Crystal record: Sc4Ga2AlBN8 (P1)

This crystal was derived from Sc2InAlN4 (Cm; itself made from ScN by substitution) by replacing In by Ga, then replacing 50% of the Al by B in an ordered pattern.

VASP relaxed the cell in r2SCAN, with PBE PAW potentials (B, N, Al, Sc_sv, Ga_d), a 520 eV cutoff, Gaussian smearing of 0.02 eV. That geometry also served for the hybrid HSE06 (VASP). A copy was also relaxed with PBEsol (VASP).

Computing times, on virtual CPUs of a shared Intel Xeon server
Method | k-points | One run
r2SCAN (VASP) | 5×5×5 | 4 min on 8 CPUs
PBEsol (VASP) | 5×5×5 | 4.2 min on 4 CPUs
LAK (VASP) | 5×5×5 | 5.6 min on 4 CPUs
HSE06 (VASP) | 3×3×3 | 10 min on 16 CPUs
One run is the wall time to compute the 16-atom cell from scratch, at fixed geometry with those k-points, plus any analysis of its bands, orbitals and charges, which differs between methods.

An atom moved by 1.0 Å as the cell relaxed, so its bonds may not be those that it was built with.

The crystal is triclinic, P1 (No. 1), with a = 5.548 Å, b = 5.993 Å, c = 6.149 Å, α = 63.7°, β = 86.7°, γ = 73.6°. Its sites are N (0.268, 0.686, 0.927), (0.205, 0.296, 0.302), (0.241, 0.297, 0.868), (0.188, 0.808, 0.351), (0.719, 0.230, 0.138), (0.680, 0.749, 0.601), (0.707, 0.772, 0.114), (0.774, 0.218, 0.617); B (0.202, 0.438, 0.027); Al (0.970, 0.095, 0.395); Sc (0.984, 0.974, 0.996), (0.998, 0.524, 0.521), (0.502, 0.507, 0.277), (0.510, 0.968, 0.780); Ga (0.557, 0.459, 0.806), (0.495, 0.978, 0.280).

Property | r2SCAN | HSE06 | PBEsol
Band gap (eV) | 1.94 | 2.70 | 1.42
Formation energy (eV/atom) | −1.276 | n/a | −1.187
Volume per atom (Å³) | 10.96 | n/a | 10.71
Harmonic-mean electron mass (m_e) | 1.150 | n/a | 1.027

In r2SCAN the valence edge is mainly N p; the conduction edge is mainly Sc d.

At 0 K, the machine-learned potential PET-MAD-S 1.6 finds no imaginary vibration at the zone centre.